Computed properties of Bi2SbSe4 (Imma)

Bi2SbSe4 was modelled from Bi3Te4 (Cmmm) by replacing 33.3% of the Bi by Sb in an ordered pattern, then replacing Te by Se.

How was it computed?
r2SCAN: meta-GGA DFT (our DFT code), gave the structure
HSE06: hybrid DFT (our DFT code), relaxed for itself
PBEsol: plane-wave DFT (our DFT code), relaxed for itself

Computing times, on virtual CPUs of a shared AMD EPYC server
Method | k-points | One run
r2SCAN (our DFT code) | 5×5×5 | 72 s on 2 CPUs
r2SCAN (VASP) | 5×5×5 | not given
PBEsol (our DFT code) | 5×5×5 | 2.1 min on 1 CPU
MS-PBEl (VASP) | 5×5×5 | not given
r2SCAN+SOC (our DFT code) | 5×5×5 | 1.7 min on 12 CPUs
HSE06 (our DFT code) | 5×5×5 | 46 s on 16 CPUs
One run is the wall time to compute the 14-atom cell from scratch, at fixed geometry with those k-points, plus any analysis of its bands, orbitals and charges, which differs between methods.

A machine-learned potential finds that this structure, once disturbed, distorts and gains at least 7 meV per atom. HSE06 tends to make a metal's bands too wide and its moments too large, so a GGA is often nearer to measurement. The density of states is a broadened average over interpolated bands, and can be 20% or more from the value at the Fermi level itself.

Where are the atoms?
The crystal is orthorhombic (Imma). Its primitive cell in fractional coordinates:
a, b, c = 8.333, 8.333, 8.333 Å; α, β, γ = 62.33°, 120.37°, 88.28°
Se 0.25 0.2437 0.0063
Se 0.75 0.2433 0.5067
Se 0.25 0.7567 0.4933
Se 0.75 0.7563 0.9937
Se 0.2447 0.2553 0.5
Se 0.7447 0.2553 0
Se 0.7553 0.7447 0.5
Se 0.2553 0.7447 0
Bi 0 0 0
Bi 0.5 0 0.5
Bi 0.5 0.5 0.5
Bi 0 0 0.5
Sb 0 0.5 0
Sb 0.5 0 0

What is known of its stability?
At 0 K, PBEsol finds it unstable, with imaginary vibration at the zone centre (down to 32i cm⁻¹).

What does the calculation predict?
Property | Method and value
Formation energy (eV/atom) | r2SCAN gives −0.273, HSE06 gives −0.233, PBEsol gives −0.266
Volume per atom (Å³) | r2SCAN gives 29.62, HSE06 gives 29.34, PBEsol gives 28.77
Bulk modulus (GPa) | PBEsol gives 46
Density of states within 0.4 eV of E_F (states/eV per atom) | r2SCAN gives 0.34, HSE06 gives 0.30, PBEsol gives 0.34

It has no band gap in r2SCAN, and the states at the Fermi level are mainly Sb p and Bi p. It has none in HSE06 either. The tight-binding model GFN1-xTB disagrees on the volume per atom, giving 26.04 Å³.